Relaxed structures: TiPd6In

In TiPd6In, one Ti atom in 4 was replaced by V, Mn or Nb. All runs used one cell of 32 atoms, in which the atoms and the lattice relaxed.

TiPd6In (P4/mmm), relaxed in PBEsol:
{"group": "P4/mmm", "cell": {"a": 3.921, "c": 7.828}, "sites": [["In", "1b", 0, 0, 0.5], ["Pd", "1c", 0.5, 0.5, 0], ["Pd", "1d", 0.5, 0.5, 0.5], ["Pd", "4i", 0, 0.5, 0.2391], ["Ti", "1a", 0, 0, 0]]}

TiPd6In (P4/mmm), relaxed in r2SCAN+rVV10:
{"group": "P4/mmm", "cell": {"a": 3.933, "c": 7.842}, "sites": [["In", "1b", 0, 0, 0.5], ["Pd", "1c", 0.5, 0.5, 0], ["Pd", "1d", 0.5, 0.5, 0.5], ["Pd", "4i", 0, 0.5, 0.2394], ["Ti", "1a", 0, 0, 0]]}

TiPd6In (P4/mmm), relaxed in HSE06:
{"group": "P4/mmm", "cell": {"a": 3.947, "c": 7.883}, "sites": [["In", "1b", 0, 0, 0.5], ["Pd", "1c", 0.5, 0.5, 0], ["Pd", "1d", 0.5, 0.5, 0.5], ["Pd", "4i", 0, 0.5, 0.238], ["Ti", "1a", 0, 0, 0]]}

V substituting for Ti in TiPd6In (P4/mmm), 1 in 4, relaxed in r2SCAN:
{"group": "I4/mmm", "cell": {"a": 7.886, "c": 15.747}, "sites": [["In", "4d", 0, 0.5, 0.25], ["In", "4e", 0, 0, 0.2511], ["Pd", "8f", 0.25, 0.25, 0.25], ["Pd", "8h", 0.2475, 0.2475, 0], ["Pd", "16n", 0, 0.248, 0.1191], ["Pd", "16n", 0, 0.2504, 0.3813], ["Ti", "2b", 0, 0, 0.5], ["Ti", "4c", 0, 0.5, 0], ["V", "2a", 0, 0, 0]]}

V substituting for Ti in TiPd6In (P4/mmm), 1 in 4, relaxed in PBEsol:
{"group": "I4/mmm", "cell": {"a": 7.829, "c": 15.645}, "sites": [["In", "4d", 0, 0.5, 0.25], ["In", "4e", 0, 0, 0.251], ["Pd", "8f", 0.25, 0.25, 0.25], ["Pd", "8h", 0.2477, 0.2477, 0], ["Pd", "16n", 0, 0.2479, 0.1191], ["Pd", "16n", 0, 0.2504, 0.3811], ["Ti", "2b", 0, 0, 0.5], ["Ti", "4c", 0, 0.5, 0], ["V", "2a", 0, 0, 0]]}

V substituting for Ti in TiPd6In (P4/mmm), 1 in 4, relaxed in r2SCAN+rVV10:
{"group": "I4/mmm", "cell": {"a": 7.853, "c": 15.675}, "sites": [["In", "4d", 0, 0.5, 0.25], ["In", "4e", 0, 0, 0.251], ["Pd", "8f", 0.25, 0.25, 0.25], ["Pd", "8h", 0.2476, 0.2476, 0], ["Pd", "16n", 0, 0.248, 0.1193], ["Pd", "16n", 0, 0.2504, 0.3811], ["Ti", "2b", 0, 0, 0.5], ["Ti", "4c", 0, 0.5, 0], ["V", "2a", 0, 0, 0]]}

Mn substituting for Ti in TiPd6In (P4/mmm), 1 in 4, spin-polarized, relaxed in r2SCAN:
{"group": "I4/mmm", "cell": {"a": 7.903, "c": 15.766}, "sites": [["In", "4d", 0, 0.5, 0.25], ["In", "4e", 0, 0, 0.2483], ["Mn", "2a", 0, 0, 0], ["Pd", "8f", 0.25, 0.25, 0.25], ["Pd", "8h", 0.2473, 0.2473, 0.5], ["Pd", "16n", 0, 0.2493, 0.3797], ["Pd", "16n", 0, 0.2528, 0.1198], ["Ti", "2b", 0, 0, 0.5], ["Ti", "4c", 0, 0.5, 0]]}

Mn substituting for Ti in TiPd6In (P4/mmm), 1 in 4, spin-polarized, relaxed in PBEsol:
{"group": "I4/mmm", "cell": {"a": 7.842, "c": 15.636}, "sites": [["In", "4d", 0, 0.5, 0.25], ["In", "4e", 0, 0, 0.2488], ["Mn", "2a", 0, 0, 0], ["Pd", "8f", 0.25, 0.25, 0.25], ["Pd", "8h", 0.248, 0.248, 0.5], ["Pd", "16n", 0, 0.2497, 0.3798], ["Pd", "16n", 0, 0.2513, 0.1195], ["Ti", "2b", 0, 0, 0.5], ["Ti", "4c", 0, 0.5, 0]]}

Mn substituting for Ti in TiPd6In (P4/mmm), 1 in 4, spin-polarized, relaxed in r2SCAN+rVV10:
{"group": "I4/mmm", "cell": {"a": 7.869, "c": 15.688}, "sites": [["In", "4d", 0, 0.5, 0.25], ["In", "4e", 0, 0, 0.2484], ["Mn", "2a", 0, 0, 0], ["Pd", "8f", 0.25, 0.25, 0.25], ["Pd", "8h", 0.2475, 0.2475, 0.5], ["Pd", "16n", 0, 0.2494, 0.3796], ["Pd", "16n", 0, 0.2525, 0.1199], ["Ti", "2b", 0, 0, 0.5], ["Ti", "4c", 0, 0.5, 0]]}

Nb substituting for Ti in TiPd6In (P4/mmm), 1 in 4, relaxed in r2SCAN:
{"group": "I4/mmm", "cell": {"a": 7.906, "c": 15.793}, "sites": [["In", "4d", 0, 0.5, 0.25], ["In", "4e", 0, 0, 0.2508], ["Nb", "2a", 0, 0, 0], ["Pd", "8f", 0.25, 0.25, 0.25], ["Pd", "8h", 0.2489, 0.2489, 0], ["Pd", "16n", 0, 0.2497, 0.3812], ["Pd", "16n", 0, 0.2506, 0.1202], ["Ti", "2b", 0, 0, 0.5], ["Ti", "4c", 0, 0.5, 0]]}

Nb substituting for Ti in TiPd6In (P4/mmm), 1 in 4, relaxed in PBEsol:
{"group": "I4/mmm", "cell": {"a": 7.85, "c": 15.687}, "sites": [["In", "4d", 0, 0.5, 0.25], ["In", "4e", 0, 0, 0.2507], ["Nb", "2a", 0, 0, 0], ["Pd", "8f", 0.25, 0.25, 0.25], ["Pd", "8h", 0.2492, 0.2492, 0], ["Pd", "16n", 0, 0.2497, 0.3809], ["Pd", "16n", 0, 0.2506, 0.1202], ["Ti", "2b", 0, 0, 0.5], ["Ti", "4c", 0, 0.5, 0]]}

Nb substituting for Ti in TiPd6In (P4/mmm), 1 in 4, relaxed in r2SCAN+rVV10:
{"group": "I4/mmm", "cell": {"a": 7.873, "c": 15.72}, "sites": [["In", "4d", 0, 0.5, 0.25], ["In", "4e", 0, 0, 0.2508], ["Nb", "2a", 0, 0, 0], ["Pd", "8f", 0.25, 0.25, 0.25], ["Pd", "8h", 0.2491, 0.2491, 0], ["Pd", "16n", 0, 0.2497, 0.3809], ["Pd", "16n", 0, 0.2507, 0.1204], ["Ti", "2b", 0, 0, 0.5], ["Ti", "4c", 0, 0.5, 0]]}

Nb substituting for Ti in TiPd6In (P4/mmm), 1 in 4, relaxed in HSE06:
{"group": "I4/mmm", "cell": {"a": 7.9, "c": 15.781}, "sites": [["In", "4d", 0, 0.5, 0.25], ["In", "4e", 0, 0, 0.2511], ["Nb", "2a", 0, 0, 0], ["Pd", "8f", 0.25, 0.25, 0.25], ["Pd", "8h", 0.248, 0.248, 0], ["Pd", "16n", 0, 0.2497, 0.3819], ["Pd", "16n", 0, 0.2504, 0.1199], ["Ti", "2b", 0, 0, 0.5], ["Ti", "4c", 0, 0.5, 0]]}
